PtZnAg7 (Imm2)

This crystal was derived from PtAu8 (I4/mmm) by replacing Au by Zn, then replacing 87.5% of the Zn by Ag in an ordered pattern.

The DFT code relaxed the cell in r2SCAN, with the DFT code's soft PAW datasets, plane waves to 500 eV, Gaussian smearing of 0.1 eV. A copy was also relaxed with the hybrid HSE06, PBEsol and the machine-learned potential PET-OMat-S.

Computing times, on virtual CPUs of a shared AMD EPYC server
Method | k-points | One run
r2SCAN | 9×9×9 | 4.7 min on 1 CPU
PBEsol | 9×9×9 | 2.8 min on 1 CPU
r2SCAN+D3(BJ)+SOC | 9×9×9 | 3.8 min on 6 CPUs
HSE06 | 9×9×9 | 2.1 min on 16 CPUs
HISS | 9×9×9 | 2.1 min on 16 CPUs
PET-OMat-S | n/a | under 1 s on 1 CPU
One run is the wall time to compute the 9-atom cell from scratch, at fixed geometry with those k-points, plus any analysis of its bands, orbitals and charges, which differs between methods.

HSE06 tends to make a metal's bands too wide and its moments too large, so a GGA is often nearer to measurement. The density of states is a broadened average over interpolated bands, and can be 20% or more from the value at the Fermi level itself.

data_PtZnAg7
_symmetry_space_group_name_H-M 'Imm2'
_symmetry_Int_Tables_number 44
_cell_length_a 4.086
_cell_length_b 8.591
_cell_length_c 8.519
_cell_angle_alpha 90
_cell_angle_beta 90
_cell_angle_gamma 90
loop_
_atom_site_label
_atom_site_fract_x
_atom_site_fract_y
_atom_site_fract_z
Pt1 0 0 0.9917
Ag1 0 0.3347 0.3308
Ag2 0 0.3336 0.6633
Ag3 0 0.3354 0.0023
Ag4 0 0 0.3346
Zn1 0 0 0.6809

Formation energy (eV/atom): r2SCAN gives −0.042, HSE06 gives −0.056, PBEsol gives −0.040, PET-OMat-S gives −0.043
Volume per atom (Å³): r2SCAN gives 16.61, HSE06 gives 16.96, PBEsol gives 16.09, PET-OMat-S gives 17.14
Bulk modulus (GPa): PET-OMat-S gives 98
Density of states within 0.4 eV of E_F (states/eV per atom): r2SCAN gives 0.24, HSE06 gives 0.22, PBEsol gives 0.25

It has no band gap in r2SCAN. It has none in HSE06 or HISS either.

At 0 K, PET-OMat-S finds no imaginary vibration in a supercell of 72 atoms. Its r2SCAN energy of mixing from PtZn8 and PtAg8 in the I4/mmm structure is −6 meV/atom.